Relaxed structures: Ta4GeC3

A uniaxial stress strained Ta4GeC3 along [001]. Positive strain is tensile. Indices refer to the conventional cell of the ordered crystal (P-43m). The atoms and the rest of the lattice relaxed, so that the only stress is the imposed one.

Ta4GeC3 (P-43m), relaxed in vdW-DF (SIESTA):
{"group": "P-43m", "cell": {"a": 5.128}, "sites": [["C", "3c", 0, 0.5, 0.5], ["Ge", "1a", 0, 0, 0], ["Ta", "4e", 0.2905, 0.2905, 0.2905]]}

Ta4GeC3 (P-43m), +0.5% uniaxial strain along [001], relaxed in LDA (our DFT code):
{"group": "P-42m", "cell": {"a": 4.986, "c": 5.02}, "sites": [["C", "1d", 0.5, 0.5, 0], ["C", "2f", 0, 0.5, 0.5], ["Ge", "1a", 0, 0, 0], ["Ta", "4n", 0.2898, 0.2898, 0.2894]]}

Ta4GeC3 (P-43m), +1% uniaxial strain along [001], relaxed in LDA (our DFT code):
{"group": "P-42m", "cell": {"a": 4.977, "c": 5.045}, "sites": [["C", "1d", 0.5, 0.5, 0], ["C", "2f", 0, 0.5, 0.5], ["Ge", "1a", 0, 0, 0], ["Ta", "4n", 0.29, 0.29, 0.2892]]}

Ta4GeC3 (P-43m), +1.5% uniaxial strain along [001], relaxed in LDA (our DFT code):
{"group": "P-42m", "cell": {"a": 4.968, "c": 5.07}, "sites": [["C", "1d", 0.5, 0.5, 0], ["C", "2f", 0, 0.5, 0.5], ["Ge", "1a", 0, 0, 0], ["Ta", "4n", 0.2901, 0.2901, 0.2889]]}

Ta4GeC3 (P-43m), +1.5% uniaxial strain along [001], relaxed in r2SCAN (our DFT code):
{"group": "P-42m", "cell": {"a": 5.027, "c": 5.129}, "sites": [["C", "1d", 0.5, 0.5, 0], ["C", "2f", 0, 0.5, 0.5], ["Ge", "1a", 0, 0, 0], ["Ta", "4n", 0.2893, 0.2893, 0.2882]]}

Ta4GeC3 (P-43m), +1.5% uniaxial strain along [001], relaxed in vdW-DF (SIESTA):
{"group": "P-42m", "cell": {"a": 5.101, "c": 5.205}, "sites": [["C", "1d", 0.5, 0.5, 0], ["C", "2f", 0, 0.5, 0.5], ["Ge", "1a", 0, 0, 0], ["Ta", "4n", 0.291, 0.291, 0.2899]]}

Ta4GeC3 (P-43m), +1.5% uniaxial strain along [001], other dimensions held, relaxed in LDA (our DFT code):
{"group": "P-42m", "cell": {"a": 4.995, "c": 5.07}, "sites": [["C", "1d", 0.5, 0.5, 0], ["C", "2f", 0, 0.5, 0.5], ["Ge", "1a", 0, 0, 0], ["Ta", "4n", 0.2904, 0.2904, 0.2896]]}
